Relaxed structures: BaSrTi2O6

Biaxial strain was applied to BaSrTi2O6 in the (0001) plane. Positive strain is tensile. Indices refer to the conventional cell of the ordered crystal (R3m). On the cubic axes of the simpler crystal in which Sr and Ba aren't told apart, (0001) is of the type {111}. The atoms and the rest of the lattice relaxed, so that the only stress is the imposed one.

BaSrTi2O6 (R3m), relaxed in PBEsol (VASP):
{"group": "R3m", "cell": {"a": 5.573, "c": 13.678}, "sites": [["Ba", "3a", 0, 0, 0.5009], ["O", "9b", 0.1668, 0.3336, 0.8396], ["O", "9b", 0.1675, 0.335, 0.3389], ["Sr", "3a", 0, 0, 0.9983], ["Ti", "3a", 0, 0, 0.2472], ["Ti", "3a", 0, 0, 0.7471]]}

BaSrTi2O6 (R3m), relaxed in PBEsol+SOC (our DFT code):
{"group": "R3m", "cell": {"a": 5.57, "c": 13.676}, "sites": [["Ba", "3a", 0, 0, 0.5007], ["O", "9b", 0.1668, 0.3336, 0.84], ["O", "9b", 0.1676, 0.3353, 0.3391], ["Sr", "3a", 0, 0, 0.9977], ["Ti", "3a", 0, 0, 0.2466], ["Ti", "3a", 0, 0, 0.7465]]}

BaSrTi2O6 (R3m), relaxed in r2SCAN+D3(BJ)-ATM (our DFT code):
{"group": "R3m", "cell": {"a": 5.588, "c": 13.729}, "sites": [["Ba", "3a", 0, 0, 0.5007], ["O", "9b", 0.1673, 0.3346, 0.8402], ["O", "9b", 0.1681, 0.3362, 0.3393], ["Sr", "3a", 0, 0, 0.9979], ["Ti", "3a", 0, 0, 0.246], ["Ti", "3a", 0, 0, 0.7459]]}

BaSrTi2O6 (R3m), -2% biaxial strain in the (0001) plane, relaxed in PBEsol (VASP) (doubtful):
{"group": "R3m", "cell": {"a": 5.462, "c": 13.817}, "sites": [["Ba", "3a", 0, 0, 0.4985], ["O", "9b", 0.0002, 0.5001, 0.9954], ["O", "9b", 0.1671, 0.3342, 0.8282], ["Sr", "3a", 0, 0, 0.0004], ["Ti", "3a", 0, 0, 0.2509], ["Ti", "3a", 0, 0, 0.7508]]}

BaSrTi2O6 (R3m), -2% biaxial strain in the (0001) plane, relaxed in PBEsol+SOC (our DFT code):
{"group": "R3m", "cell": {"a": 5.457, "c": 13.818}, "sites": [["Ba", "3a", 0, 0, 0.5012], ["O", "9b", 0.001, 0.5005, 0.5058], ["O", "9b", 0.1668, 0.3336, 0.3384], ["Sr", "3a", 0, 0, 0.9986], ["Ti", "3a", 0, 0, 0.2484], ["Ti", "3a", 0, 0, 0.7482]]}

BaSrTi2O6 (R3m), -1% biaxial strain in the (0001) plane, relaxed in PBEsol (VASP):
{"group": "R3m", "cell": {"a": 5.518, "c": 13.744}, "sites": [["Ba", "3a", 0, 0, 0.4988], ["O", "9b", 0.0008, 0.5004, 0.9949], ["O", "9b", 0.1669, 0.3338, 0.8275], ["Sr", "3a", 0, 0, 0.0011], ["Ti", "3a", 0, 0, 0.252], ["Ti", "3a", 0, 0, 0.7519]]}

BaSrTi2O6 (R3m), -1% biaxial strain in the (0001) plane, relaxed in PBEsol+SOC (our DFT code):
{"group": "R3m", "cell": {"a": 5.513, "c": 13.742}, "sites": [["Ba", "3a", 0, 0, 0.501], ["O", "9b", 0.0005, 0.5002, 0.5062], ["O", "9b", 0.1672, 0.3343, 0.3387], ["Sr", "3a", 0, 0, 0.9982], ["Ti", "3a", 0, 0, 0.2476], ["Ti", "3a", 0, 0, 0.7475]]}

BaSrTi2O6 (R3m), +1% biaxial strain in the (0001) plane, relaxed in PBEsol (VASP):
{"group": "R3m", "cell": {"a": 5.629, "c": 13.62}, "sites": [["Ba", "3a", 0, 0, 0.5005], ["O", "9b", 0.1673, 0.3346, 0.8402], ["O", "9b", 0.1681, 0.3362, 0.3393], ["Sr", "3a", 0, 0, 0.9977], ["Ti", "3a", 0, 0, 0.2461], ["Ti", "3a", 0, 0, 0.7461]]}

BaSrTi2O6 (R3m), +1% biaxial strain in the (0001) plane, relaxed in PBEsol+SOC (our DFT code):
{"group": "R3m", "cell": {"a": 5.625, "c": 13.62}, "sites": [["Ba", "3a", 0, 0, 0.5003], ["O", "9b", 0.1673, 0.3347, 0.8405], ["O", "9b", 0.1682, 0.3365, 0.3396], ["Sr", "3a", 0, 0, 0.9971], ["Ti", "3a", 0, 0, 0.2457], ["Ti", "3a", 0, 0, 0.7456]]}

BaSrTi2O6 (R3m), +2% biaxial strain in the (0001) plane, relaxed in PBEsol (VASP):
{"group": "R3m", "cell": {"a": 5.685, "c": 13.57}, "sites": [["Ba", "3a", 0, 0, 0.5001], ["O", "9b", 0.1679, 0.3358, 0.8407], ["O", "9b", 0.1688, 0.3376, 0.3398], ["Sr", "3a", 0, 0, 0.9971], ["Ti", "3a", 0, 0, 0.2451], ["Ti", "3a", 0, 0, 0.7451]]}

BaSrTi2O6 (R3m), +2% biaxial strain in the (0001) plane, relaxed in PBEsol+SOC (our DFT code):
{"group": "R3m", "cell": {"a": 5.68, "c": 13.571}, "sites": [["Ba", "3a", 0, 0, 0.4999], ["O", "9b", 0.168, 0.3359, 0.841], ["O", "9b", 0.1689, 0.3379, 0.34], ["Sr", "3a", 0, 0, 0.9965], ["Ti", "3a", 0, 0, 0.2447], ["Ti", "3a", 0, 0, 0.7447]]}

BaSrTi2O6 (R3m), +2% biaxial strain in the (0001) plane, relaxed in r2SCAN+D3(BJ)-ATM (our DFT code):
{"group": "R3m", "cell": {"a": 5.7, "c": 13.635}, "sites": [["Ba", "3a", 0, 0, 0.4999], ["O", "9b", 0.1686, 0.3372, 0.8411], ["O", "9b", 0.1695, 0.3391, 0.3401], ["Sr", "3a", 0, 0, 0.9969], ["Ti", "3a", 0, 0, 0.2442], ["Ti", "3a", 0, 0, 0.7442]]}

BaSrTi2O6 (R3m), +2% biaxial strain in the (0001) plane, other dimensions held, relaxed in PBEsol (VASP):
{"group": "R3m", "cell": {"a": 5.685, "c": 13.68}, "sites": [["Ba", "3a", 0, 0, 0.4997], ["O", "9b", 0.168, 0.336, 0.8412], ["O", "9b", 0.169, 0.3379, 0.3402], ["Sr", "3a", 0, 0, 0.9961], ["Ti", "3a", 0, 0, 0.2445], ["Ti", "3a", 0, 0, 0.7444]]}

BaSrTi2O6 (R3m), +2% biaxial strain in the (0001) plane, other dimensions held, relaxed in PBEsol+SOC (our DFT code):
{"group": "R3m", "cell": {"a": 5.68, "c": 13.674}, "sites": [["Ba", "3a", 0, 0, 0.4996], ["O", "9b", 0.168, 0.3361, 0.8415], ["O", "9b", 0.1691, 0.3382, 0.3404], ["Sr", "3a", 0, 0, 0.9956], ["Ti", "3a", 0, 0, 0.2441], ["Ti", "3a", 0, 0, 0.744]]}
